Relaxed structures: SrIrPdGa2

Films of SrIrPdGa2 with (100) faces were cut to different thicknesses. Each has the bulk's composition, and bare surfaces. Indices refer to the conventional cell of the ordered crystal (P4/nmm). The in-plane lattice was held at the bulk's, and all atoms relaxed.

SrIrPdGa2 (P4/nmm), relaxed in PBEsol (GPAW):
{"group": "P4/nmm", "origin": 2, "cell": {"a": 4.338, "c": 10.183}, "sites": [["Ga", "2b", 0.25, 0.75, 0.5], ["Ga", "2c", 0.25, 0.25, 0.1275], ["Ir", "2c", 0.25, 0.25, 0.3713], ["Pd", "2a", 0.25, 0.75, 0], ["Sr", "2c", 0.25, 0.25, 0.7487]]}

The (100) surface of SrIrPdGa2 (P4/nmm), 4.3 Å film, relaxed in r2SCAN (VASP):
10
Lattice="4.3744 0 0 0 10.1563 0 0 0 15.1668" pbc="T T F"
Ga 2.187 4.292 6.201
Sr 0 7.546 6.257
Ga 0 1.653 6.662
Pd 2.187 0.339 6.851
Ir 0 4.105 7.154
Ir 2.187 6.051 8.013
Pd 0 9.817 8.316
Ga 2.187 8.504 8.505
Sr 2.187 2.611 8.909
Ga 0 5.865 8.965

The (100) surface of SrIrPdGa2 (P4/nmm), 4.3 Å film, relaxed in PBEsol (GPAW):
10
Lattice="4.3381 0 0 0 10.1827 0 0 0 15.1668" pbc="T T F"
Ga 2.169 4.21 6.173
Sr 0 7.53 6.267
Ga 0 1.689 6.679
Pd 2.169 0.384 6.892
Ir 0 4.163 7.183
Ir 2.169 6.02 7.984
Pd 0 9.798 8.275
Ga 2.169 8.493 8.487
Sr 2.169 2.653 8.9
Ga 0 5.973 8.994

The (100) surface of SrIrPdGa2 (P4/nmm), 6.5 Å film, relaxed in r2SCAN (VASP):
15
Lattice="4.3744 0 0 0 10.1563 0 0 0 17.3335" pbc="T T F"
Ga 0 1.354 6.381
Ir 0 3.803 6.503
Ga 2.187 4.933 6.529
Sr 0 7.585 6.537
Pd 2.187 0.179 6.728
Sr 2.187 2.547 8.667
Ga 0 4.968 8.667
Ir 2.187 6.372 8.667
Ga 2.187 8.816 8.667
Pd 0 10.133 8.667
Pd 2.187 0.179 10.605
Ir 0 3.803 10.83
Ga 2.187 4.933 10.804
Sr 0 7.585 10.797
Ga 0 1.354 10.953

The (100) surface of SrIrPdGa2 (P4/nmm), 6.5 Å film, relaxed in PBEsol (GPAW):
15
Lattice="4.3381 0 0 0 10.1827 0 0 0 17.3335" pbc="T T F"
Ga 0 1.352 6.392
Ir 0 3.8 6.511
Ga 2.169 4.954 6.536
Sr 0 7.605 6.578
Pd 2.169 0.181 6.752
Sr 2.169 2.564 8.667
Ga 0 4.978 8.667
Ir 2.169 6.392 8.667
Ga 2.169 8.838 8.667
Pd 0 10.165 8.667
Pd 2.169 0.181 10.582
Ir 0 3.8 10.823
Ga 2.169 4.954 10.798
Sr 0 7.605 10.756
Ga 0 1.352 10.941

The (100) surface of SrIrPdGa2 (P4/nmm), 8.7 Å film, relaxed in r2SCAN (VASP):
20
Lattice="4.3744 0 0 0 10.1563 0 0 0 19.5003" pbc="T T F"
Ga 2.187 4.899 6.348
Ga 0 1.401 6.404
Sr 0 7.639 6.464
Ir 0 3.827 6.633
Pd 2.187 0.201 6.759
Ir 2.187 6.33 8.468
Sr 2.187 2.587 8.704
Ga 2.187 8.795 8.656
Pd 0 10.154 8.686
Ga 0 5.023 8.768
Ga 2.187 5.133 10.732
Pd 2.187 0.002 10.814
Ga 0 1.361 10.844
Sr 0 7.569 10.796
Ir 0 3.826 11.033
Pd 0 9.955 12.741
Ir 2.187 6.329 12.867
Sr 2.187 2.517 13.037
Ga 2.187 8.755 13.096
Ga 0 5.258 13.152

The (100) surface of SrIrPdGa2 (P4/nmm), 8.7 Å film, relaxed in PBEsol (GPAW):
20
Lattice="4.3381 0 0 0 10.1827 0 0 0 19.5003" pbc="T T F"
Ga 0 1.365 6.432
Ga 2.169 4.898 6.363
Sr 0 7.646 6.522
Ir 0 3.796 6.633
Pd 2.169 0.173 6.804
Ir 2.169 6.342 8.477
Sr 2.169 2.597 8.696
Ga 2.169 8.802 8.699
Pd 0 10.163 8.696
Ga 0 5.022 8.756
Ga 2.169 5.16 10.745
Pd 2.169 0.02 10.804
Ga 0 1.38 10.802
Sr 0 7.586 10.804
Ir 0 3.841 11.023
Pd 0 10.01 12.696
Ir 2.169 6.387 12.867
Sr 2.169 2.537 12.979
Ga 0 5.285 13.137
Ga 2.169 8.818 13.068
